Sr2RhFeSi2 (P-4m2)

This crystal was derived from Sr2RhCoSi2 (P-4m2) by replacing Co by Fe.

How was it computed?
We optimised the atoms and lattice with plane-wave r2SCAN in VASP, keeping the symmetry. We then ran the hybrid HSE06 (VASP) on the result. For comparison we relaxed it with PBEsol (Quantum ESPRESSO) and the machine-learned potential SevenNet-l3i5.

Computing times, on virtual CPUs of a shared Intel Xeon server
Method | k-points | One run
r2SCAN (VASP) | 9×9×4 | not given
PBEsol (Quantum ESPRESSO) | 9×9×4 | 1.9 min on 4 CPUs
SCAN (VASP) | 9×9×4 | not given
HSE06 (VASP) | 8×8×4 | not given
SevenNet-l3i5 | n/a | under 1 s on 1 CPU
PBEsol+DMFT (w2dynamics) | 8×8×4 | not given
One run is the wall time to compute the 6-atom cell from scratch, at fixed geometry with those k-points, plus any analysis of its bands, orbitals and charges, which differs between methods. HSE06 (VASP) takes its exact exchange from every second k-point along each axis. DMFT's k-points and times are for primitive cells, which can have fewer atoms, and one run covers its bands and all the iterations of its loop.

The properties listed below are for a state with no moment on Fe. HSE06 tends to make a metal's bands too wide and its moments too large, so a GGA is often nearer to measurement. The density of states is a broadened average over interpolated bands, and can be 20% or more from the value at the Fermi level itself.

What does the calculation predict?
Property | r2SCAN | HSE06 | PBEsol | SevenNet-l3i5
Formation energy (eV/atom) | −0.515 | n/a | −0.578 | −0.585
Volume per atom (Å³) | 24.36 | n/a | 22.91 | 26.22
Bulk modulus (GPa) | n/a | n/a | n/a | 12
Density of states at E_F (states/eV per atom) | 0.70 | 0.51 | 0.74 | n/a

It has no band gap in r2SCAN. It has none in HSE06 either. Dynamical mean-field theory (PBEsol+DMFT in w2dynamics; U = 6.6 eV and J = 0.82 eV on Fe d; U = 4.5 eV and J = 0.67 eV on Rh d) describes the paramagnet at 600 K. Such results depend on U and J. The paramagnet is a Fermi liquid. It has a mass enhancement of 1.2 and no large unscreened d moment.

What is known of its stability?
At 0 K, SevenNet-l3i5 finds no imaginary vibration in a supercell of 24 atoms.

Where are the atoms?
The crystal is tetragonal (P-4m2). Its primitive cell in extended XYZ format, in Å:
6
Lattice="-4.0837 0 0 0 -4.0837 0 0 0 8.7658" pbc="T T T"
Si 0 -2.042 7.669
Si -2.042 0 1.097
Fe 0 0 0
Sr 0 -2.042 2.59
Sr -2.042 0 6.175
Rh -2.042 -2.042 0